CsCuSi2 (P42/mmc)

This crystal was derived from CsCuC2 (P42/mmc) by replacing C by Si.

HSE06: hybrid DFT (our DFT code), gave the structure
r2SCAN: meta-GGA DFT (our DFT code), relaxed for itself
mTASK: meta-GGA DFT (VASP), at the HSE06 geometry
RS-DDH: dielectric-dependent hybrid DFT (our DFT code), at the HSE06 geometry

Computing times, on virtual CPUs of a shared AMD EPYC server
Method | k-points | One run
HSE06 (our DFT code) | 5×5×3 | 35 s on 4 CPUs
HSE06 (VASP) | 5×5×3 | not given
r2SCAN (our DFT code) | 5×5×3 | 36 s on 1 CPU
r2SCAN (Quantum ESPRESSO) | 5×5×3 | not given
mTASK (VASP) | 5×5×3 | not given
RS-DDH (our DFT code) | 3×3×2 | 61 s on 1 CPU
One run is the wall time to compute the 8-atom cell from scratch, at fixed geometry with those k-points, plus any analysis of its bands, orbitals and charges, which differs between methods. One run of RS-DDH (our DFT code) leaves out the run for its permittivity.

The cell's proportions changed by 36% as it relaxed. A machine-learned potential finds that this structure, once disturbed, distorts and gains at least 370 meV per atom. mTASK is a more strongly nonlocal form of the meta-GGA TASK, made for the gaps of low-dimensional materials. RS-DDH is a range-separated dielectric-dependent hybrid on PBE, with a quarter of exact exchange within the Thomas-Fermi range and a share 1/ε∞ beyond it. By the cell's electronic permittivity in r2SCAN, 1/ε∞ is 19.8%.

data_CsCuSi2
_symmetry_space_group_name_H-M 'P42/mmc'
_symmetry_Int_Tables_number 131
_cell_length_a 6.499
_cell_length_b 6.499
_cell_length_c 9.529
_cell_angle_alpha 90
_cell_angle_beta 90
_cell_angle_gamma 90
loop_
_atom_site_label
_atom_site_fract_x
_atom_site_fract_y
_atom_site_fract_z
Si1 0.5 0.1588 0
Cu1 0.5 0.5 0
Cs1 0 0 0.25

At 0 K, PBEsol in our DFT code finds a vibration that is very soft or unstable. In HSE06 it is unstable against its elements.

Method | Band gap (eV) | Formation energy (eV/atom) | Volume per atom (Å³) | Harmonic-mean electron mass (m_e)
HSE06 | 1.34 | 0.524 | 50.31 | n/a
r2SCAN | 0.74 | 0.545 | 47.67 | 0.287
mTASK | 1.53 | n/a | n/a | 0.400
RS-DDH | 1.71 | n/a | n/a | n/a

In HSE06 the gap is direct. LDA in the program Quantum ESPRESSO has no result, as it relaxes the crystal to another structure. LDA in the program GPAW has no result, as it relaxes the crystal to another structure.